Relaxed structures: Sc4GaC2Pb

In Sc4GaC2Pb, every Ga atom was replaced by Al, Zn or In. Each began in the structure of Sc4GaC2Pb, and the atoms and the lattice relaxed within its symmetry.

Sc4GaC2Pb (P-6m2), relaxed in r2SCAN-L (VASP):
{"group": "P-6m2", "cell": {"a": 3.359, "c": 14.696}, "sites": [["C", "2i", "2/3", "1/3", 0.2439], ["Ga", "1a", 0, 0, 0], ["Pb", "1d", "1/3", "2/3", 0.5], ["Sc", "2g", 0, 0, 0.323], ["Sc", "2h", "1/3", "2/3", 0.1569]]}

Sc4AlC2Pb (P-6m2), unstable to distortion according to a learned potential, relaxed in PBEsol (our DFT code):
{"group": "P-6m2", "cell": {"a": 3.319, "c": 14.9}, "sites": [["Al", "1a", 0, 0, 0], ["C", "2i", "2/3", "1/3", 0.2485], ["Pb", "1d", "1/3", "2/3", 0.5], ["Sc", "2g", 0, 0, 0.3273], ["Sc", "2h", "1/3", "2/3", 0.1644]]}

Sc4AlC2Pb (P-6m2), unstable to distortion according to a learned potential, relaxed in r2SCAN-L (VASP):
{"group": "P-6m2", "cell": {"a": 3.353, "c": 14.896}, "sites": [["Al", "1a", 0, 0, 0], ["C", "2i", "2/3", "1/3", 0.2476], ["Pb", "1d", "1/3", "2/3", 0.5], ["Sc", "2g", 0, 0, 0.3262], ["Sc", "2h", "1/3", "2/3", 0.1623]]}

Sc4AlC2Pb (P-6m2), unstable to distortion according to a learned potential, relaxed in HSE06 (our DFT code):
{"group": "P-6m2", "cell": {"a": 3.351, "c": 14.943}, "sites": [["Al", "1a", 0, 0, 0], ["C", "2i", "2/3", "1/3", 0.2486], ["Pb", "1d", "1/3", "2/3", 0.5], ["Sc", "2g", 0, 0, 0.3264], ["Sc", "2h", "1/3", "2/3", 0.1637]]}

Sc4ZnC2Pb (P-6m2), relaxed in PBEsol (our DFT code) (doubtful: two programs disagree under PBEsol):
{"group": "P-6m2", "cell": {"a": 3.319, "c": 14.721}, "sites": [["C", "2i", "2/3", "1/3", 0.2451], ["Pb", "1d", "1/3", "2/3", 0.5], ["Sc", "2g", 0, 0, 0.3256], ["Sc", "2h", "1/3", "2/3", 0.1607], ["Zn", "1a", 0, 0, 0]]}

Sc4ZnC2Pb (P-6m2), relaxed in r2SCAN-L (VASP):
{"group": "P-6m2", "cell": {"a": 3.352, "c": 14.796}, "sites": [["C", "2i", "2/3", "1/3", 0.2456], ["Pb", "1d", "1/3", "2/3", 0.5], ["Sc", "2g", 0, 0, 0.3251], ["Sc", "2h", "1/3", "2/3", 0.1601], ["Zn", "1a", 0, 0, 0]]}

Sc4ZnC2Pb (P-6m2), relaxed in HSE06 (our DFT code):
{"group": "P-6m2", "cell": {"a": 3.345, "c": 14.993}, "sites": [["C", "2i", "2/3", "1/3", 0.2482], ["Pb", "1d", "1/3", "2/3", 0.5], ["Sc", "2g", 0, 0, 0.3256], ["Sc", "2h", "1/3", "2/3", 0.163], ["Zn", "1a", 0, 0, 0]]}

Sc4InC2Pb (P-6m2), relaxed in PBEsol (our DFT code):
{"group": "P-6m2", "cell": {"a": 3.342, "c": 15.038}, "sites": [["C", "2i", "2/3", "1/3", 0.2515], ["In", "1a", 0, 0, 0], ["Pb", "1d", "1/3", "2/3", 0.5], ["Sc", "2g", 0, 0, 0.3298], ["Sc", "2h", "1/3", "2/3", 0.1694]]}

Sc4InC2Pb (P-6m2), relaxed in r2SCAN-L (VASP):
{"group": "P-6m2", "cell": {"a": 3.378, "c": 15.079}, "sites": [["C", "2i", "2/3", "1/3", 0.2516], ["In", "1a", 0, 0, 0], ["Pb", "1d", "1/3", "2/3", 0.5], ["Sc", "2g", 0, 0, 0.3297], ["Sc", "2h", "1/3", "2/3", 0.1689]]}

Sc4InC2Pb (P-6m2), relaxed in HSE06 (our DFT code):
{"group": "P-6m2", "cell": {"a": 3.376, "c": 15.074}, "sites": [["C", "2i", "2/3", "1/3", 0.252], ["In", "1a", 0, 0, 0], ["Pb", "1d", "1/3", "2/3", 0.5], ["Sc", "2g", 0, 0, 0.3296], ["Sc", "2h", "1/3", "2/3", 0.1692]]}
